Relaxed structures: LaYCN2O2

Hydrostatic pressure was applied to LaYCN2O2. The atoms and the lattice relaxed at each pressure.

LaYCN2O2 (P3m1), relaxed in LDA (VASP):
{"group": "P3m1", "cell": {"a": 3.798, "c": 8.171}, "sites": [["C", "1a", 0, 0, 0.6737], ["La", "1b", "1/3", "2/3", 0.0014], ["N", "1a", 0, 0, 0.5235], ["N", "1a", 0, 0, 0.8243], ["O", "1b", "1/3", "2/3", 0.2944], ["O", "1c", "2/3", "1/3", 0.0899], ["Y", "1c", "2/3", "1/3", 0.3609]]}

LaYCN2O2 (P3m1), relaxed in HISS+SOC (our DFT code):
{"group": "P3m1", "cell": {"a": 3.848, "c": 8.267}, "sites": [["C", "1a", 0, 0, 0.6737], ["La", "1b", "1/3", "2/3", 0.0017], ["N", "1a", 0, 0, 0.5269], ["N", "1a", 0, 0, 0.8208], ["O", "1b", "1/3", "2/3", 0.2951], ["O", "1c", "2/3", "1/3", 0.089], ["Y", "1c", "2/3", "1/3", 0.3609]]}

LaYCN2O2 (P3m1), relaxed in vdW-DF-cx (SIESTA):
{"group": "P3m1", "cell": {"a": 3.851, "c": 8.269}, "sites": [["C", "1a", 0, 0, 0.6734], ["La", "1b", "1/3", "2/3", 0.0009], ["N", "1a", 0, 0, 0.5212], ["N", "1a", 0, 0, 0.8259], ["O", "1b", "1/3", "2/3", 0.2949], ["O", "1c", "2/3", "1/3", 0.0904], ["Y", "1c", "2/3", "1/3", 0.3614]]}

LaYCN2O2 (P3m1), at 5 GPa, relaxed in HSE06 (our DFT code):
{"group": "P3m1", "cell": {"a": 3.799, "c": 8.19}, "sites": [["C", "1a", 0, 0, 0.6735], ["La", "1b", "1/3", "2/3", 0.0009], ["N", "1a", 0, 0, 0.5248], ["N", "1a", 0, 0, 0.8225], ["O", "1b", "1/3", "2/3", 0.2953], ["O", "1c", "2/3", "1/3", 0.0893], ["Y", "1c", "2/3", "1/3", 0.3618]]}

LaYCN2O2 (P3m1), at 5 GPa, relaxed in PBEsol (our DFT code):
{"group": "P3m1", "cell": {"a": 3.779, "c": 8.142}, "sites": [["C", "1a", 0, 0, 0.6737], ["La", "1b", "1/3", "2/3", 0.0004], ["N", "1a", 0, 0, 0.5228], ["N", "1a", 0, 0, 0.8249], ["O", "1b", "1/3", "2/3", 0.2949], ["O", "1c", "2/3", "1/3", 0.0896], ["Y", "1c", "2/3", "1/3", 0.3619]]}

LaYCN2O2 (P3m1), at 5 GPa, relaxed in r2SCAN (our DFT code):
{"group": "P3m1", "cell": {"a": 3.802, "c": 8.215}, "sites": [["C", "1a", 0, 0, 0.6733], ["La", "1b", "1/3", "2/3", 0.0003], ["N", "1a", 0, 0, 0.5245], ["N", "1a", 0, 0, 0.8225], ["O", "1b", "1/3", "2/3", 0.2954], ["O", "1c", "2/3", "1/3", 0.0898], ["Y", "1c", "2/3", "1/3", 0.3623]]}

LaYCN2O2 (P3m1), at 5 GPa, relaxed in LDA (VASP):
{"group": "P3m1", "cell": {"a": 3.749, "c": 8.087}, "sites": [["C", "1a", 0, 0, 0.6734], ["La", "1b", "1/3", "2/3", 0.0004], ["N", "1a", 0, 0, 0.522], ["N", "1a", 0, 0, 0.825], ["O", "1b", "1/3", "2/3", 0.2949], ["O", "1c", "2/3", "1/3", 0.0902], ["Y", "1c", "2/3", "1/3", 0.3623]]}

LaYCN2O2 (P3m1), at 5 GPa, relaxed in HISS+SOC (our DFT code):
{"group": "P3m1", "cell": {"a": 3.794, "c": 8.184}, "sites": [["C", "1a", 0, 0, 0.6732], ["La", "1b", "1/3", "2/3", 0.0008], ["N", "1a", 0, 0, 0.5254], ["N", "1a", 0, 0, 0.8214], ["O", "1b", "1/3", "2/3", 0.2957], ["O", "1c", "2/3", "1/3", 0.0892], ["Y", "1c", "2/3", "1/3", 0.3624]]}

LaYCN2O2 (P3m1), at 10 GPa, relaxed in HSE06 (our DFT code):
{"group": "P3m1", "cell": {"a": 3.752, "c": 8.114}, "sites": [["C", "1a", 0, 0, 0.6731], ["La", "1b", "1/3", "2/3", 0.0001], ["N", "1a", 0, 0, 0.5234], ["N", "1a", 0, 0, 0.8231], ["O", "1b", "1/3", "2/3", 0.2956], ["O", "1c", "2/3", "1/3", 0.0897], ["Y", "1c", "2/3", "1/3", 0.3631]]}

LaYCN2O2 (P3m1), at 10 GPa, relaxed in PBEsol (our DFT code):
{"group": "P3m1", "cell": {"a": 3.734, "c": 8.064}, "sites": [["C", "1a", 0, 0, 0.6733], ["La", "1b", "1/3", "2/3", 0.9995], ["N", "1a", 0, 0, 0.5214], ["N", "1a", 0, 0, 0.8255], ["O", "1b", "1/3", "2/3", 0.2952], ["O", "1c", "2/3", "1/3", 0.09], ["Y", "1c", "2/3", "1/3", 0.3631]]}

LaYCN2O2 (P3m1), at 10 GPa, relaxed in r2SCAN (our DFT code):
{"group": "P3m1", "cell": {"a": 3.756, "c": 8.139}, "sites": [["C", "1a", 0, 0, 0.673], ["La", "1b", "1/3", "2/3", 0.9995], ["N", "1a", 0, 0, 0.5232], ["N", "1a", 0, 0, 0.823], ["O", "1b", "1/3", "2/3", 0.2957], ["O", "1c", "2/3", "1/3", 0.0902], ["Y", "1c", "2/3", "1/3", 0.3635]]}

LaYCN2O2 (P3m1), at 10 GPa, relaxed in LDA (VASP):
{"group": "P3m1", "cell": {"a": 3.707, "c": 8.012}, "sites": [["C", "1a", 0, 0, 0.673], ["La", "1b", "1/3", "2/3", 0.9995], ["N", "1a", 0, 0, 0.5207], ["N", "1a", 0, 0, 0.8257], ["O", "1b", "1/3", "2/3", 0.2951], ["O", "1c", "2/3", "1/3", 0.0906], ["Y", "1c", "2/3", "1/3", 0.3634]]}

LaYCN2O2 (P3m1), at 10 GPa, relaxed in HISS+SOC (our DFT code):
{"group": "P3m1", "cell": {"a": 3.749, "c": 8.11}, "sites": [["C", "1a", 0, 0, 0.6729], ["La", "1b", "1/3", "2/3", 0], ["N", "1a", 0, 0, 0.5241], ["N", "1a", 0, 0, 0.8219], ["O", "1b", "1/3", "2/3", 0.296], ["O", "1c", "2/3", "1/3", 0.0896], ["Y", "1c", "2/3", "1/3", 0.3635]]}

LaYCN2O2 (P3m1), at 15 GPa, relaxed in HSE06 (our DFT code):
{"group": "P3m1", "cell": {"a": 3.712, "c": 8.045}, "sites": [["C", "1a", 0, 0, 0.6728], ["La", "1b", "1/3", "2/3", 0.9994], ["N", "1a", 0, 0, 0.5223], ["N", "1a", 0, 0, 0.8237], ["O", "1b", "1/3", "2/3", 0.2958], ["O", "1c", "2/3", "1/3", 0.0901], ["Y", "1c", "2/3", "1/3", 0.3641]]}

LaYCN2O2 (P3m1), at 15 GPa, relaxed in PBEsol (our DFT code):
{"group": "P3m1", "cell": {"a": 3.695, "c": 7.993}, "sites": [["C", "1a", 0, 0, 0.673], ["La", "1b", "1/3", "2/3", 0.9988], ["N", "1a", 0, 0, 0.5202], ["N", "1a", 0, 0, 0.8261], ["O", "1b", "1/3", "2/3", 0.2953], ["O", "1c", "2/3", "1/3", 0.0905], ["Y", "1c", "2/3", "1/3", 0.3642]]}

LaYCN2O2 (P3m1), at 15 GPa, relaxed in r2SCAN (our DFT code):
{"group": "P3m1", "cell": {"a": 3.716, "c": 8.07}, "sites": [["C", "1a", 0, 0, 0.6727], ["La", "1b", "1/3", "2/3", 0.9988], ["N", "1a", 0, 0, 0.522], ["N", "1a", 0, 0, 0.8236], ["O", "1b", "1/3", "2/3", 0.2958], ["O", "1c", "2/3", "1/3", 0.0907], ["Y", "1c", "2/3", "1/3", 0.3646]]}

LaYCN2O2 (P3m1), at 15 GPa, relaxed in LDA (VASP):
{"group": "P3m1", "cell": {"a": 3.67, "c": 7.945}, "sites": [["C", "1a", 0, 0, 0.6728], ["La", "1b", "1/3", "2/3", 0.9988], ["N", "1a", 0, 0, 0.5196], ["N", "1a", 0, 0, 0.8263], ["O", "1b", "1/3", "2/3", 0.2951], ["O", "1c", "2/3", "1/3", 0.0911], ["Y", "1c", "2/3", "1/3", 0.3644]]}

LaYCN2O2 (P3m1), at 15 GPa, relaxed in HISS+SOC (our DFT code):
{"group": "P3m1", "cell": {"a": 3.71, "c": 8.043}, "sites": [["C", "1a", 0, 0, 0.6726], ["La", "1b", "1/3", "2/3", 0.9994], ["N", "1a", 0, 0, 0.523], ["N", "1a", 0, 0, 0.8225], ["O", "1b", "1/3", "2/3", 0.2961], ["O", "1c", "2/3", "1/3", 0.0901], ["Y", "1c", "2/3", "1/3", 0.3645]]}

LaYCN2O2 (P3m1), at 20 GPa, relaxed in HSE06 (our DFT code):
{"group": "P3m1", "cell": {"a": 3.677, "c": 7.982}, "sites": [["C", "1a", 0, 0, 0.6726], ["La", "1b", "1/3", "2/3", 0.9987], ["N", "1a", 0, 0, 0.5212], ["N", "1a", 0, 0, 0.8242], ["O", "1b", "1/3", "2/3", 0.2958], ["O", "1c", "2/3", "1/3", 0.0906], ["Y", "1c", "2/3", "1/3", 0.365]]}

LaYCN2O2 (P3m1), at 20 GPa, relaxed in PBEsol (our DFT code):
{"group": "P3m1", "cell": {"a": 3.661, "c": 7.929}, "sites": [["C", "1a", 0, 0, 0.6728], ["La", "1b", "1/3", "2/3", 0.9981], ["N", "1a", 0, 0, 0.5192], ["N", "1a", 0, 0, 0.8267], ["O", "1b", "1/3", "2/3", 0.2953], ["O", "1c", "2/3", "1/3", 0.091], ["Y", "1c", "2/3", "1/3", 0.3651]]}

LaYCN2O2 (P3m1), at 20 GPa, relaxed in r2SCAN (our DFT code):
{"group": "P3m1", "cell": {"a": 3.68, "c": 8.008}, "sites": [["C", "1a", 0, 0, 0.6724], ["La", "1b", "1/3", "2/3", 0.9981], ["N", "1a", 0, 0, 0.521], ["N", "1a", 0, 0, 0.8241], ["O", "1b", "1/3", "2/3", 0.2957], ["O", "1c", "2/3", "1/3", 0.0913], ["Y", "1c", "2/3", "1/3", 0.3655]]}

LaYCN2O2 (P3m1), at 20 GPa, relaxed in LDA (VASP):
{"group": "P3m1", "cell": {"a": 3.638, "c": 7.883}, "sites": [["C", "1a", 0, 0, 0.6725], ["La", "1b", "1/3", "2/3", 0.9981], ["N", "1a", 0, 0, 0.5185], ["N", "1a", 0, 0, 0.8268], ["O", "1b", "1/3", "2/3", 0.2951], ["O", "1c", "2/3", "1/3", 0.0916], ["Y", "1c", "2/3", "1/3", 0.3653]]}

LaYCN2O2 (P3m1), at 20 GPa, relaxed in HISS+SOC (our DFT code):
{"group": "P3m1", "cell": {"a": 3.676, "c": 7.983}, "sites": [["C", "1a", 0, 0, 0.6723], ["La", "1b", "1/3", "2/3", 0.9988], ["N", "1a", 0, 0, 0.522], ["N", "1a", 0, 0, 0.8229], ["O", "1b", "1/3", "2/3", 0.2961], ["O", "1c", "2/3", "1/3", 0.0906], ["Y", "1c", "2/3", "1/3", 0.3654]]}

LaYCN2O2 (P3m1), at 20 GPa, relaxed in vdW-DF-cx (SIESTA):
{"group": "P3m1", "cell": {"a": 3.673, "c": 7.977}, "sites": [["C", "1a", 0, 0, 0.6721], ["La", "1b", "1/3", "2/3", 0.9978], ["N", "1a", 0, 0, 0.5165], ["N", "1a", 0, 0, 0.8281], ["O", "1b", "1/3", "2/3", 0.2956], ["O", "1c", "2/3", "1/3", 0.0923], ["Y", "1c", "2/3", "1/3", 0.3659]]}
